Computed properties of Zr2HfCu3 (P4/mmm)

Zr2HfCu3 was modelled from Zr2TiZn3 (P4/mmm) by replacing Zn by Cu, then replacing Ti by Hf.

How was it computed?
Structure relaxed by r2SCAN in a DFT program. Relaxed separately: the hybrid HSE06, PBEsol and the machine-learned potential PET-OMat-S.

Computing times, on virtual CPUs of a shared AMD EPYC server
Method | k-points | One run
r2SCAN | 13×13×4 | 65 s on 1 CPU
PBEsol | 13×13×4 | 42 s on 1 CPU
r2SCAN+rVV10 | 13×13×4 | 38 s on 1 CPU
HSE06 | 11×11×3 | 72 s on 6 CPUs
HSEsol | 11×11×3 | 61 s on 6 CPUs
PET-OMat-S | n/a | under 1 s on 1 CPU
One run is the wall time to compute the 6-atom cell from scratch, at fixed geometry with those k-points, plus any analysis of its bands, orbitals and charges, which differs between methods.

HSE06 tends to make a metal's bands too wide and its moments too large, so a GGA is often nearer to measurement. The density of states is a broadened average over interpolated bands, and can be 20% or more from the value at the Fermi level itself.

Where are the atoms?
The crystal is tetragonal (P4/mmm). Its primitive cell in extended XYZ format, in Å:
6
Lattice="3.2488 0 0 0 3.2488 0 0 0 9.6972" pbc="T T T"
Hf 0 0 0
Cu 1.624 1.624 4.849
Cu 1.624 1.624 1.487
Cu 1.624 1.624 8.21
Zr 0 0 3.216
Zr 0 0 6.481

What does the calculation predict?
Property | r2SCAN | HSE06 | PBEsol | PET-OMat-S
Formation energy (eV/atom) | −0.096 | −0.042 | −0.111 | −0.116
Volume per atom (Å³) | 17.06 | 17.32 | 16.62 | 17.25
Bulk modulus (GPa) | n/a | n/a | 134 | 116
Density of states at E_F (states/eV per atom) | 1.37 | 1.01 | 1.36 | n/a
Highest phonon at Γ (cm⁻¹) | n/a | n/a | 170 | 162

It has no band gap in r2SCAN, and the states at the Fermi level are mainly Zr d and Hf d. It has none in HSE06 or HSEsol either.

What is known of its stability?
At 0 K, PBEsol finds no imaginary vibration at the zone centre, though PET-OMat-S finds it unstable, with imaginary vibration in a supercell of 24 atoms (down to 41i cm⁻¹).